Relaxed structures: SiGe

Films of SiGe with (010) faces were cut to different thicknesses. Hydrogen caps every broken bond. Indices refer to the conventional cell of the ordered crystal (Cm). On the cubic axes of the simpler crystal in which Si and Ge aren't told apart, (010) is of the type {110}. The in-plane lattice was held at the bulk's, and all atoms relaxed.

The (010) surface of SiGe (Cm), 4.0 Å film, hydrogen-capped, relaxed in PBE (GPAW):
24
Lattice="11.9126 -0.0007 0 -0.0057 5.6068 0 0 0 17.5303" pbc="T T F"
H 7.981 2.249 6.5
H 5.899 4.719 6.504
H 1.993 4.761 6.519
H 11.855 2.242 6.594
H 3.987 2.288 6.576
H 9.957 4.719 6.605
Ge 5.922 0.003 7.791
Ge 1.986 0.057 7.798
Si 3.973 1.417 7.804
Ge 7.974 1.36 7.788
Si 11.876 1.363 7.816
Si 9.954 5.603 7.824
Si 4 2.8 9.706
Ge 11.875 2.806 9.739
Ge 7.939 2.86 9.732
Ge 2.014 4.163 9.742
Si 5.917 4.167 9.714
Si 9.926 4.22 9.727
H 4.004 1.916 10.925
H 5.896 5.046 10.936
H 11.858 1.915 11.026
H 7.952 1.957 11.011
H 2.022 5.052 11.03
H 9.941 5.091 10.954

The (010) surface of SiGe (Cm), 6.0 Å film, hydrogen-capped, relaxed in PBE (GPAW):
30
Lattice="11.9126 -0.0007 0 -0.0057 5.6068 0 0 0 19.5138" pbc="T T F"
H 7.975 2.234 6.488
H 5.883 4.713 6.525
H 2.013 4.779 6.491
H 11.844 2.241 6.575
H 4.005 2.311 6.613
H 9.953 4.702 6.615
Ge 5.918 -0.001 7.812
Ge 1.988 0.061 7.781
Si 3.975 1.427 7.832
Ge 7.975 1.357 7.786
Si 11.873 1.365 7.8
Si 9.956 5.595 7.828
Si 3.995 2.791 9.757
Ge 7.945 2.843 9.757
Ge 11.875 2.78 9.757
Ge 2.008 4.187 9.757
Si 5.919 4.175 9.757
Si 9.932 4.237 9.757
Ge 5.918 -0.001 11.701
Ge 1.988 0.061 11.733
Si 3.975 1.427 11.682
Ge 7.975 1.357 11.728
Si 11.873 1.365 11.714
Si 9.956 5.595 11.686
H 11.844 2.241 12.938
H 4.005 2.311 12.901
H 9.953 4.702 12.899
H 7.975 2.234 13.026
H 5.883 4.713 12.989
H 2.013 4.779 13.023

The (010) surface of SiGe (Cm), 7.9 Å film, hydrogen-capped, relaxed in PBE (GPAW):
36
Lattice="11.9126 -0.0007 0 -0.0057 5.6068 0 0 0 21.4972" pbc="T T F"
H 7.986 2.217 6.468
H 5.875 4.717 6.518
H 2.012 4.795 6.477
H 11.834 2.242 6.582
H 4.004 2.323 6.626
H 9.962 4.686 6.638
Ge 5.915 0.001 7.807
Ge 1.988 0.065 7.776
Si 3.975 1.43 7.839
Ge 7.978 1.352 7.775
Si 11.87 1.366 7.808
Si 9.958 5.591 7.844
Ge 7.943 2.843 9.744
Si 3.998 2.788 9.771
Ge 11.874 2.78 9.769
Ge 2.01 4.187 9.751
Si 5.918 4.178 9.754
Si 9.93 4.241 9.78
Si 3.977 1.438 11.717
Ge 7.969 1.383 11.746
Si 11.877 1.374 11.744
Ge 5.915 5.583 11.728
Si 9.951 5.591 11.726
Ge 1.99 0.04 11.753
Si 4.005 2.788 13.654
Ge 11.869 2.804 13.69
Ge 7.941 2.868 13.721
Ge 2.018 4.156 13.722
Si 5.911 4.17 13.689
Si 9.928 4.233 13.658
H 4.009 1.883 14.859
H 5.875 5.046 14.915
H 9.958 5.126 14.871
H 11.834 1.913 14.979
H 7.971 1.991 15.02
H 2.027 5.021 15.029
